Relaxed structures: TaV2

The amount of Bi in TaV2 was varied, by putting it in place of one Ta atom in cells of 24 and 12 atoms. In each cell the atoms and the lattice relaxed.

TaV2 (Fd-3m), relaxed in MS1 (VASP):
{"group": "Fd-3m", "origin": 2, "cell": {"a": 7.087}, "sites": [["Ta", "8a", 0.125, 0.125, 0.125], ["V", "16d", 0, 0, 0.5]]}

Bi substituting for Ta in TaV2 (Fd-3m), 12.5% Bi, relaxed in r2SCAN (VASP):
{"group": "P-43m", "cell": {"a": 7.142}, "sites": [["Bi", "1b", 0.5, 0.5, 0.5], ["Ta", "3d", 0, 0, 0.5], ["Ta", "4e", 0.2434, 0.2434, 0.7566], ["V", "4e", 0.1258, 0.1258, 0.1258], ["V", "12i", 0.1183, 0.3725, 0.3725]]}

Bi substituting for Ta in TaV2 (Fd-3m), 12.5% Bi, relaxed in PBEsol (VASP):
{"group": "P-43m", "cell": {"a": 7.083}, "sites": [["Bi", "1b", 0.5, 0.5, 0.5], ["Ta", "3d", 0, 0, 0.5], ["Ta", "4e", 0.2441, 0.2441, 0.7559], ["V", "4e", 0.1257, 0.1257, 0.1257], ["V", "12i", 0.1198, 0.3733, 0.3733]]}

Bi substituting for Ta in TaV2 (Fd-3m), 12.5% Bi, relaxed in MS1 (VASP):
{"group": "P-43m", "cell": {"a": 7.115}, "sites": [["Bi", "1b", 0.5, 0.5, 0.5], ["Ta", "3d", 0, 0, 0.5], ["Ta", "4e", 0.2436, 0.2436, 0.7564], ["V", "4e", 0.1255, 0.1255, 0.1255], ["V", "12i", 0.1226, 0.3745, 0.3745]]}

Bi substituting for Ta in TaV2 (Fd-3m), 25% Bi, relaxed in r2SCAN (VASP):
{"group": "P-4m2", "cell": {"a": 5.048, "c": 7.221}, "sites": [["Bi", "1c", 0.5, 0.5, 0.5], ["Ta", "1a", 0, 0, 0], ["Ta", "2g", 0, 0.5, 0.7622], ["V", "4j", 0, 0.2399, 0.3703], ["V", "4k", 0.2454, 0.5, 0.1217]]}

Bi substituting for Ta in TaV2 (Fd-3m), 25% Bi, relaxed in PBEsol (VASP):
{"group": "P-4m2", "cell": {"a": 5.006, "c": 7.169}, "sites": [["Bi", "1c", 0.5, 0.5, 0.5], ["Ta", "1a", 0, 0, 0], ["Ta", "2g", 0, 0.5, 0.762], ["V", "4j", 0, 0.2402, 0.3702], ["V", "4k", 0.246, 0.5, 0.1222]]}

Bi substituting for Ta in TaV2 (Fd-3m), 25% Bi, relaxed in MS1 (VASP):
{"group": "P-4m2", "cell": {"a": 5.034, "c": 7.19}, "sites": [["Bi", "1c", 0.5, 0.5, 0.5], ["Ta", "1a", 0, 0, 0], ["Ta", "2g", 0, 0.5, 0.762], ["V", "4j", 0, 0.2416, 0.3725], ["V", "4k", 0.2477, 0.5, 0.124]]}
